Relaxed structures: NbAl3

In NbAl3, one Nb atom in 9 was replaced by Ni or Re. All runs used one cell of 36 atoms, in which the atoms and the lattice relaxed.

Ni substituting for Nb in NbAl3 (I4/mmm), 1 in 9, relaxed in r2SCAN:
{"group": "I4/mmm", "cell": {"a": 11.507, "c": 8.49}, "sites": [["Al", "2b", 0, 0, 0.5], ["Al", "4d", 0, 0.5, 0.25], ["Al", "8h", 0.1619, 0.1619, 0], ["Al", "8j", 0, 0.3328, 0.5], ["Al", "16k", 0.1667, 0.3333, 0.25], ["Al", "16n", 0, 0.1669, 0.2475], ["Nb", "8h", 0.1654, 0.1654, 0.5], ["Nb", "8i", 0, 0.3352, 0], ["Ni", "2a", 0, 0, 0]]}

Ni substituting for Nb in NbAl3 (I4/mmm), 1 in 9, relaxed in PBEsol:
{"group": "I4/mmm", "cell": {"a": 11.479, "c": 8.482}, "sites": [["Al", "2b", 0, 0, 0.5], ["Al", "4d", 0, 0.5, 0.25], ["Al", "8h", 0.1617, 0.1617, 0], ["Al", "8j", 0, 0.3328, 0.5], ["Al", "16k", 0.1667, 0.3333, 0.25], ["Al", "16n", 0, 0.1672, 0.2476], ["Nb", "8h", 0.1654, 0.1654, 0.5], ["Nb", "8i", 0, 0.3354, 0], ["Ni", "2a", 0, 0, 0]]}

Ni substituting for Nb in NbAl3 (I4/mmm), 1 in 9, relaxed in r2SCAN+rVV10:
{"group": "I4/mmm", "cell": {"a": 11.49, "c": 8.477}, "sites": [["Al", "2b", 0, 0, 0.5], ["Al", "4d", 0, 0.5, 0.25], ["Al", "8h", 0.1619, 0.1619, 0], ["Al", "8j", 0, 0.3328, 0.5], ["Al", "16k", 0.1667, 0.3333, 0.25], ["Al", "16n", 0, 0.1669, 0.2474], ["Nb", "8h", 0.1654, 0.1654, 0.5], ["Nb", "8i", 0, 0.3353, 0], ["Ni", "2a", 0, 0, 0]]}

Ni substituting for Nb in NbAl3 (I4/mmm), 1 in 9, relaxed in HSE06:
{"group": "I4/mmm", "cell": {"a": 11.49, "c": 8.506}, "sites": [["Al", "2b", 0, 0, 0.5], ["Al", "4d", 0, 0.5, 0.25], ["Al", "8h", 0.1623, 0.1623, 0], ["Al", "8j", 0, 0.333, 0.5], ["Al", "16k", 0.1666, 0.3333, 0.25], ["Al", "16n", 0, 0.1671, 0.2484], ["Nb", "8h", 0.1653, 0.1653, 0.5], ["Nb", "8i", 0, 0.3348, 0], ["Ni", "2a", 0, 0, 0]]}

Re substituting for Nb in NbAl3 (I4/mmm), 1 in 9, relaxed in r2SCAN:
{"group": "I4/mmm", "cell": {"a": 11.485, "c": 8.513}, "sites": [["Al", "2b", 0, 0, 0.5], ["Al", "4d", 0, 0.5, 0.25], ["Al", "8h", 0.165, 0.165, 0], ["Al", "8j", 0, 0.3335, 0.5], ["Al", "16k", 0.1667, 0.3333, 0.25], ["Al", "16n", 0, 0.1665, 0.2491], ["Nb", "8h", 0.166, 0.166, 0.5], ["Nb", "8i", 0, 0.3334, 0], ["Re", "2a", 0, 0, 0]]}

Re substituting for Nb in NbAl3 (I4/mmm), 1 in 9, relaxed in PBEsol:
{"group": "I4/mmm", "cell": {"a": 11.456, "c": 8.506}, "sites": [["Al", "2b", 0, 0, 0.5], ["Al", "4d", 0, 0.5, 0.25], ["Al", "8h", 0.1649, 0.1649, 0], ["Al", "8j", 0, 0.3334, 0.5], ["Al", "16k", 0.1666, 0.3334, 0.25], ["Al", "16n", 0, 0.1665, 0.2491], ["Nb", "8h", 0.166, 0.166, 0.5], ["Nb", "8i", 0, 0.3339, 0], ["Re", "2a", 0, 0, 0]]}

Re substituting for Nb in NbAl3 (I4/mmm), 1 in 9, relaxed in r2SCAN+rVV10:
{"group": "I4/mmm", "cell": {"a": 11.468, "c": 8.501}, "sites": [["Al", "2b", 0, 0, 0.5], ["Al", "4d", 0, 0.5, 0.25], ["Al", "8h", 0.165, 0.165, 0], ["Al", "8j", 0, 0.3335, 0.5], ["Al", "16k", 0.1667, 0.3333, 0.25], ["Al", "16n", 0, 0.1665, 0.2491], ["Nb", "8h", 0.166, 0.166, 0.5], ["Nb", "8i", 0, 0.3334, 0], ["Re", "2a", 0, 0, 0]]}

Re substituting for Nb in NbAl3 (I4/mmm), 1 in 9, relaxed in HSE06:
{"group": "I4/mmm", "cell": {"a": 11.464, "c": 8.523}, "sites": [["Al", "2b", 0, 0, 0.5], ["Al", "4d", 0, 0.5, 0.25], ["Al", "8h", 0.1652, 0.1652, 0], ["Al", "8j", 0, 0.3337, 0.5], ["Al", "16k", 0.1667, 0.3333, 0.25], ["Al", "16n", 0, 0.1666, 0.2497], ["Nb", "8h", 0.1659, 0.1659, 0.5], ["Nb", "8i", 0, 0.3327, 0], ["Re", "2a", 0, 0, 0]]}
